Relaxed structures: Pb4S3Se

Biaxial strain was applied to Pb4S3Se in the (0001) plane. Positive strain is tensile. Indices refer to the conventional cell of the ordered crystal (R-3m). On the cubic axes of the simpler crystal in which S and Se aren't told apart, (0001) is of the type {111}. The atoms and the rest of the lattice relaxed, so that the only stress is the imposed one.

Pb4S3Se (R-3m), -1.5% biaxial strain in the (0001) plane, relaxed in PBEsol:
{"group": "R-3m", "cell": {"a": 4.145, "c": 41.894}, "sites": [["Pb", "6c", 0, 0, 0.1226], ["Pb", "6c", 0, 0, 0.3742], ["S", "3a", 0, 0, 0], ["S", "6c", 0, 0, 0.2515], ["Se", "3b", 0, 0, 0.5]]}

Pb4S3Se (R-3m), -4.5% biaxial strain in the (0001) plane, relaxed in PBEsol:
{"group": "R-3m", "cell": {"a": 4.019, "c": 43.253}, "sites": [["Pb", "6c", 0, 0, 0.1227], ["Pb", "6c", 0, 0, 0.3743], ["S", "3a", 0, 0, 0], ["S", "6c", 0, 0, 0.2515], ["Se", "3b", 0, 0, 0.5]]}

Pb4S3Se (R-3m), -4.5% biaxial strain in the (0001) plane, other dimensions held, relaxed in PBEsol:
{"group": "R-3m", "cell": {"a": 4.019, "c": 41.228}, "sites": [["Pb", "6c", 0, 0, 0.1226], ["Pb", "6c", 0, 0, 0.3742], ["S", "3a", 0, 0, 0], ["S", "6c", 0, 0, 0.2516], ["Se", "3b", 0, 0, 0.5]]}
